Relaxed structures: CsZnCdBO3Cl2

In CsZnCdBO3Cl2 at 0.5 GPa, every Cs atom was replaced by K, Rb or Tl. Each began in the structure of CsZnCdBO3Cl2, and the atoms and the lattice relaxed at 0.5 GPa within its symmetry.

KZnCdBO3Cl2 (R3), at 0.5 GPa, relaxed in HSE06 (VASP):
{"group": "R3", "cell": {"a": 5.087, "c": 27.136}, "sites": [["B", "3a", 0, 0, 0.4963], ["Cd", "3a", 0, 0, 0.198], ["Cl", "3a", 0, 0, 0.2882], ["Cl", "3a", 0, 0, 0.7189], ["K", "3a", 0, 0, 0.0053], ["O", "9b", 0.0257, 0.2815, 0.497], ["Zn", "3a", 0, 0, 0.8022]]}

KZnCdBO3Cl2 (R3), at 0.5 GPa, relaxed in PBEsol (Quantum ESPRESSO):
{"group": "R3", "cell": {"a": 5.074, "c": 26.204}, "sites": [["B", "3a", 0, 0, 0.4962], ["Cd", "3a", 0, 0, 0.1987], ["Cl", "3a", 0, 0, 0.2911], ["Cl", "3a", 0, 0, 0.7162], ["K", "3a", 0, 0, 0.0054], ["O", "9b", 0.0261, 0.2833, 0.497], ["Zn", "3a", 0, 0, 0.8014]]}

KZnCdBO3Cl2 (R3), at 0.5 GPa, relaxed in r2SCAN (VASP):
{"group": "R3", "cell": {"a": 5.084, "c": 26.617}, "sites": [["B", "3a", 0, 0, 0.4964], ["Cd", "3a", 0, 0, 0.1981], ["Cl", "3a", 0, 0, 0.29], ["Cl", "3a", 0, 0, 0.7174], ["K", "3a", 0, 0, 0.0053], ["O", "9b", 0.029, 0.2835, 0.4971], ["Zn", "3a", 0, 0, 0.8016]]}

RbZnCdBO3Cl2 (R3), at 0.5 GPa, relaxed in HSE06 (VASP):
{"group": "R3", "cell": {"a": 5.113, "c": 28.027}, "sites": [["B", "3a", 0, 0, 0.4967], ["Cd", "3a", 0, 0, 0.1961], ["Cl", "3a", 0, 0, 0.2836], ["Cl", "3a", 0, 0, 0.7231], ["O", "9b", 0.0269, 0.2808, 0.4974], ["Rb", "3a", 0, 0, 0.0045], ["Zn", "3a", 0, 0, 0.8039]]}

RbZnCdBO3Cl2 (R3), at 0.5 GPa, relaxed in PBEsol (Quantum ESPRESSO):
{"group": "R3", "cell": {"a": 5.104, "c": 27.012}, "sites": [["B", "3a", 0, 0, 0.5034], ["Cd", "3a", 0, 0, 0.8034], ["Cl", "3a", 0, 0, 0.2795], ["Cl", "3a", 0, 0, 0.7135], ["O", "9b", 0.0783, 0.384, 0.1693], ["Rb", "3a", 0, 0, 0.9955], ["Zn", "3a", 0, 0, 0.1968]]}

RbZnCdBO3Cl2 (R3), at 0.5 GPa, relaxed in r2SCAN (VASP):
{"group": "R3", "cell": {"a": 5.119, "c": 27.423}, "sites": [["B", "3a", 0, 0, 0.4967], ["Cd", "3a", 0, 0, 0.1958], ["Cl", "3a", 0, 0, 0.2852], ["Cl", "3a", 0, 0, 0.7218], ["O", "9b", 0.0304, 0.2826, 0.4975], ["Rb", "3a", 0, 0, 0.0043], ["Zn", "3a", 0, 0, 0.8036]]}

TlZnCdBO3Cl2 (R3), at 0.5 GPa, relaxed in HSE06 (VASP):
{"group": "R3", "cell": {"a": 5.103, "c": 27.609}, "sites": [["B", "3a", 0, 0, 0.5035], ["Cd", "3a", 0, 0, 0.8031], ["Cl", "3a", 0, 0, 0.2789], ["Cl", "3a", 0, 0, 0.7143], ["O", "9b", 0.0787, 0.3856, 0.1695], ["Tl", "3a", 0, 0, 0.9952], ["Zn", "3a", 0, 0, 0.1967]]}

TlZnCdBO3Cl2 (R3), at 0.5 GPa, relaxed in PBEsol (Quantum ESPRESSO):
{"group": "R3", "cell": {"a": 5.087, "c": 26.375}, "sites": [["B", "3a", 0, 0, 0.4964], ["Cd", "3a", 0, 0, 0.1979], ["Cl", "3a", 0, 0, 0.2899], ["Cl", "3a", 0, 0, 0.7173], ["O", "9b", 0.0266, 0.2829, 0.4971], ["Tl", "3a", 0, 0, 0.0049], ["Zn", "3a", 0, 0, 0.8022]]}

TlZnCdBO3Cl2 (R3), at 0.5 GPa, relaxed in r2SCAN (VASP):
{"group": "R3", "cell": {"a": 5.11, "c": 26.803}, "sites": [["B", "3a", 0, 0, 0.5035], ["Cd", "3a", 0, 0, 0.8032], ["Cl", "3a", 0, 0, 0.2809], ["Cl", "3a", 0, 0, 0.7118], ["O", "9b", 0.0803, 0.3842, 0.1694], ["Tl", "3a", 0, 0, 0.9953], ["Zn", "3a", 0, 0, 0.197]]}
